Relaxed structures: Mg2CdZnO4

One point defect at a time was put into Mg2CdZnO4: Mg vacancy; Cd-on-Mg antisite. The perfect cell has 32 atoms. Its lattice was held, and the atoms relaxed.

Mg2CdZnO4 (P4/mmm), relaxed in PBE+D3(BJ) (CP2K):
{"group": "P4/mmm", "cell": {"a": 4.435, "c": 4.457}, "sites": [["Cd", "1c", 0.5, 0.5, 0], ["Mg", "2e", 0, 0.5, 0.5], ["O", "1b", 0, 0, 0.5], ["O", "1d", 0.5, 0.5, 0.5], ["O", "2f", 0, 0.5, 0], ["Zn", "1a", 0, 0, 0]]}

A neutral Mg vacancy in Mg2CdZnO4 (P4/mmm), 32-atom cell, relaxed in PBEsol (Quantum ESPRESSO):
{"group": "Immm", "cell": {"a": 8.8, "b": 8.8, "c": 8.802}, "sites": [["Cd", "8m", 0.2473, 0.5, 0.2466], ["Mg", "2a", 0, 0, 0], ["Mg", "2b", 0, 0.5, 0.5], ["Mg", "2c", 0, 0, 0.5], ["Mg", "8n", 0.2472, 0.2549, 0], ["O", "4e", 0.2489, 0.5, 0.5], ["O", "4f", 0.2295, 0, 0.5], ["O", "4g", 0, 0.2308, 0], ["O", "4h", 0, 0.2508, 0.5], ["O", "4i", 0, 0, 0.25], ["O", "4j", 0, 0.5, 0.2697], ["O", "8k", 0.25, 0.25, 0.25], ["Zn", "8l", 0, 0.2568, 0.242]]}

A neutral Mg vacancy in Mg2CdZnO4 (P4/mmm), 32-atom cell, relaxed in PBE+D3(BJ) (CP2K):
{"group": "Immm", "cell": {"a": 8.87, "b": 8.87, "c": 8.913}, "sites": [["Cd", "8m", 0.2471, 0.5, 0.2462], ["Mg", "2a", 0, 0, 0], ["Mg", "2b", 0, 0.5, 0.5], ["Mg", "2c", 0, 0, 0.5], ["Mg", "8n", 0.2491, 0.2548, 0], ["O", "4e", 0.2486, 0.5, 0.5], ["O", "4f", 0.2286, 0, 0.5], ["O", "4g", 0, 0.2307, 0], ["O", "4h", 0, 0.251, 0.5], ["O", "4i", 0, 0, 0.2497], ["O", "4j", 0, 0.5, 0.2702], ["O", "8k", 0.25, 0.25, 0.25], ["Zn", "8l", 0, 0.2575, 0.24]]}

A neutral Cd-on-Mg antisite in Mg2CdZnO4 (P4/mmm), 32-atom cell, relaxed in PBEsol (Quantum ESPRESSO):
{"group": "Immm", "cell": {"a": 8.8, "b": 8.8, "c": 8.802}, "sites": [["Cd", "2d", 0, 0.5, 0], ["Cd", "8m", 0.2499, 0.5, 0.2502], ["Mg", "2a", 0, 0, 0], ["Mg", "2b", 0, 0.5, 0.5], ["Mg", "2c", 0, 0, 0.5], ["Mg", "8n", 0.2478, 0.2532, 0.5], ["O", "4e", 0.2499, 0.5, 0.5], ["O", "4f", 0.2355, 0, 0.5], ["O", "4g", 0, 0.238, 0], ["O", "4h", 0, 0.2504, 0.5], ["O", "4i", 0, 0, 0.2499], ["O", "4j", 0, 0.5, 0.2644], ["O", "8k", 0.25, 0.25, 0.25], ["Zn", "8l", 0, 0.2465, 0.2529]]}

A neutral Cd-on-Mg antisite in Mg2CdZnO4 (P4/mmm), 32-atom cell, relaxed in PBE+D3(BJ) (CP2K):
{"group": "Immm", "cell": {"a": 8.87, "b": 8.87, "c": 8.913}, "sites": [["Cd", "2d", 0, 0.5, 0], ["Cd", "8m", 0.2497, 0.5, 0.25], ["Mg", "2a", 0, 0, 0], ["Mg", "2b", 0, 0.5, 0.5], ["Mg", "2c", 0, 0, 0.5], ["Mg", "8n", 0.248, 0.2532, 0.5], ["O", "4e", 0.25, 0.5, 0.5], ["O", "4f", 0.2355, 0, 0.5], ["O", "4g", 0, 0.238, 0], ["O", "4h", 0, 0.2504, 0.5], ["O", "4i", 0, 0, 0.2499], ["O", "4j", 0, 0.5, 0.2646], ["O", "8k", 0.25, 0.25, 0.25], ["Zn", "8l", 0, 0.2467, 0.2527]]}
